Triclinic PbBiAsS5 from first principles

PbBiAsS5 was built from PbBiPO5 (P-1) by replacing P by As, then replacing O by S.

Method
The DFT code relaxed the cell in HSE06, with the DFT code's soft PAW datasets, plane waves to 420 eV, Gaussian smearing of 0.02 eV, and energies, forces and stresses corrected to twice the k-points along each axis by r2SCAN's change. A copy was also relaxed with r2SCAN.

Computing times, on virtual CPUs of a shared AMD EPYC server
Method | k-points | One run
HSE06 | 3×2×3 | 62 s on 2 CPUs
r2SCAN | 4×3×4 | 2.1 min on 1 CPU
One run is the wall time to compute the 16-atom cell from scratch, at fixed geometry with those k-points, plus any analysis of its bands, orbitals and charges, which differs between methods. Semilocal runs correct the energies, forces and stresses of HSE06 for a coarse k-mesh, and a single run's time leaves them out.

An atom moved by 0.8 Å as the cell relaxed, so its bonds may not be those that it was built with. Spin-orbit coupling is left out of the properties listed below, though the crystal holds Bi and Pb. The formation energy's elemental references include the S8 molecule. The HSE06 k-mesh is coarse, which can put its gap about 0.05 eV off.

Structure
{"space_group": "P-1 (No. 2)", "abc_angstrom": [6.959, 8.275, 8.521], "angles": [106.75, 104.19, 104.91], "sites": [["S", "2i", 0.0586, 0.247, 0.6597], ["S", "2i", 0.1125, 0.392, 0.1555], ["S", "2i", 0.2509, 0.0256, 0.9658], ["S", "2i", 0.6316, 0.3496, 0.4033], ["S", "2i", 0.5575, 0.1555, 0.7049], ["As", "2i", 0.2024, 0.6621, 0.3524], ["Pb", "2i", 0.1881, 0.1044, 0.309], ["Bi", "2i", 0.6734, 0.2627, 0.0631]]}

Properties
Property | Method and value
Band gap (eV) | HSE06 gives 2.40, r2SCAN gives 1.76
Formation energy (eV/atom) | HSE06 gives −0.273, r2SCAN gives −0.345
Volume per atom (Å³) | HSE06 gives 26.64, r2SCAN gives 26.04
Bulk modulus (GPa) | HSE06 gives 17, r2SCAN gives 19

PBEsol in a DFT program disagrees on the volume per atom, giving 24.11 Å³.

Stability
At 0 K, PBEsol in a DFT program finds no imaginary vibration at the zone centre.